Relaxed structures: ZnMoO4

Films of ZnMoO4 were cut with (001) or (010) faces. Each has the bulk's composition, and bare surfaces. Indices refer to the conventional cell of the ordered crystal (P21/c). On the tetragonal axes of the simpler crystal in which Zn and Mo aren't told apart, (001) is of the type {100} and (010) is of the type {100}. The in-plane lattice was held at the bulk's, and all atoms relaxed.

ZnMoO4 (P21/c), relaxed in HSE06:
{"group": "P2_1/c", "cell": {"a": 6.014, "b": 10.242, "c": 11.857, "beta": 120.39}, "sites": [["Mo", "4e", 0.1704, 0.1902, 0.1631], ["O", "4e", 0.0004, 0.7308, 0.7736], ["O", "4e", 0.0011, 0.2038, 0.9929], ["O", "4e", 0.2048, 0.0251, 0.2056], ["O", "4e", 0.4748, 0.2387, 0.7263], ["Zn", "4e", 0.1851, 0.6638, 0.6926]]}

The (010) surface of ZnMoO4 (P21/c), 10.2 Å film, relaxed in HSE06:
24
Lattice="6.0158 0.0014 0 -0.0342 10.199 0 0 0 22.6879" pbc="T T F"
O 0.046 2.431 6.973
O 5.96 10.005 8.047
Zn 5.965 8.199 8.296
Mo 0.027 1.566 8.411
O 1.508 7.178 8.509
O 4.396 7.191 8.501
O 2.967 4.784 9.096
Mo 2.958 6.513 9.263
O 1.471 1.951 9.356
O 4.63 2.033 9.364
Zn 3.025 2.945 9.78
O 2.961 6.911 10.946
O 3.02 3.29 11.742
Zn 2.956 7.256 12.908
O 1.352 8.167 13.324
O 4.511 8.249 13.332
Mo 3.024 3.687 13.425
O 3.015 5.416 13.591
O 1.586 3.009 14.187
O 4.474 3.023 14.179
Mo 5.954 8.635 14.277
Zn 0.016 2.001 14.392
O 0.021 0.195 14.641
O 5.936 7.769 15.715

The (010) surface of ZnMoO4 (P21/c), 10.2 Å film, relaxed in PBEsol:
24
Lattice="6.0026 0.0002 0 -0.0362 10.1691 0 0 0 22.6879" pbc="T T F"
O 0.072 2.493 6.996
O -0.016 9.989 8.004
Zn 5.958 8.209 8.333
Mo 0.049 1.582 8.425
O 1.483 7.166 8.536
O 4.393 7.23 8.561
O 2.989 4.756 9.034
Mo 2.948 6.491 9.282
O 1.49 1.961 9.399
O 4.617 2.016 9.386
Zn 3.039 2.96 9.764
O 2.926 6.811 10.996
O 3.04 3.358 11.692
Zn 2.927 7.209 12.924
O 1.349 8.153 13.302
O 4.476 8.208 13.289
Mo 3.018 3.678 13.406
O 2.978 5.413 13.654
O 1.573 2.94 14.127
O 4.483 3.004 14.151
Mo 5.918 8.587 14.263
Zn 0.008 1.96 14.354
O 5.982 0.18 14.684
O 5.895 7.677 15.692

The (010) surface of ZnMoO4 (P21/c), 10.2 Å film, relaxed in r2SCAN:
24
Lattice="6.0101 0.0003 0 -0.036 10.1796 0 0 0 22.6879" pbc="T T F"
O 0.068 2.503 7.014
O -0.021 10.004 8.011
Zn 5.965 8.218 8.334
Mo 0.042 1.586 8.434
O 1.491 7.178 8.54
O 4.399 7.23 8.559
O 2.986 4.757 9.015
Mo 2.953 6.49 9.276
O 1.481 1.959 9.414
O 4.615 2.012 9.395
Zn 3.034 2.965 9.768
O 2.936 6.796 10.992
O 3.038 3.384 11.695
Zn 2.94 7.215 12.92
O 1.36 8.168 13.293
O 4.493 8.221 13.274
Mo 3.021 3.69 13.412
O 2.988 5.423 13.673
O 1.576 2.95 14.129
O 4.484 3.002 14.148
Mo 5.932 8.593 14.254
Zn 0.009 1.962 14.354
O 5.995 0.176 14.677
O 5.906 7.677 15.674
